EuPd2Sn2 (P4/nmm)

The starting structure is Materials Project mp-1079406.

Method
VASP relaxed the atoms and the lattice in PBE+U, with PBE PAW potentials (Pd, Sn_d, Eu), a 520 eV cutoff, Gaussian smearing of 0.1 eV, U = 6 eV on Eu f and 6×6×3 k-points along the computed cell's own vectors. The spins are collinear and spin–orbit coupling is left out, so no moment has an orbital part. An atom's moment is the part within a sphere round it, so the atoms' moments needn't add up to the cell's. In a test, a search of spin orders like the one below ended with antiparallel spins for three in four known antiferromagnets, and with parallel ones for seven in eight ferromagnets.

Computing times, on virtual CPUs of a shared server
Method | k-points | Work | Runs | Total CPU time
PBE+U (VASP) | 6×6×3 | 1 cell of 10 atoms, relaxed | 8 | 33 h
A total includes any relaxation, mostly from another method's geometry, and further runs for band edges, spin states, other properties or references, whose cells and meshes can differ.

A machine-learned potential finds that the relaxed structure, once disturbed, distorts and gains about 9 meV per atom or more. The PBE+U formation energy is against the pure elements, each relaxed by the same method, and has no fitted corrections. In a test on known compounds, such values lay typically 0.05 eV per atom from measured enthalpies, and over 0.18 in one case of ten. It doesn't show whether the crystal is stable against other compounds.

Structure
The crystal is tetragonal (P4/nmm). Its 10-atom cell in POSCAR format:
EuPd2Sn2
1.0
4.6309 0 0
0 4.6309 0
0 0 11.0084
Pd Sn Eu
4 4 2
Direct
0 0.5 0.6338
0.5 0 0.3662
0 0 0
0.5 0.5 0
0 0 0.5
0.5 0.5 0.5
0 0.5 0.8769
0.5 0 0.1231
0 0.5 0.2464
0.5 0 0.7536

Spin moments in μB, in the same order of atoms:
PBE+U: −0.01 −0.01 0.01 0.01 −0.01 −0.01 0.01 0.01 6.73 6.73

Results
Property | Method and value
Net spin moment of the 10-atom cell | PBE+U gives 14.25 μB
Formation energy | PBE+U gives −0.708 eV/atom
Volume | PBE+U gives 23.61 Å³ per atom

In PBE+U the state given has parallel spins, and no gap or one of under 0.1 eV. Its spins started with sizes of 7 μB on Eu. The crystal was first relaxed from a start with parallel spins, and two other patterns of signs were then tried at that geometry. The first state is the one given. The nearest other had antiparallel spins that cancel, and lay within 1 meV per atom of Eu of it, above or below. So small a difference leaves the true order open. The relaxation kept the symmetry of the atoms and their starting spins. Any distortions of under 0.02 Å were then averaged out.

Experiment
The measured lattice constant a is 4.6244 Å (Schwickert et al., 2014), while PBE+U gives 4.631 Å. The measured lattice constant c is 10.458 Å (Schwickert et al., 2014), while PBE+U gives 11.008 Å.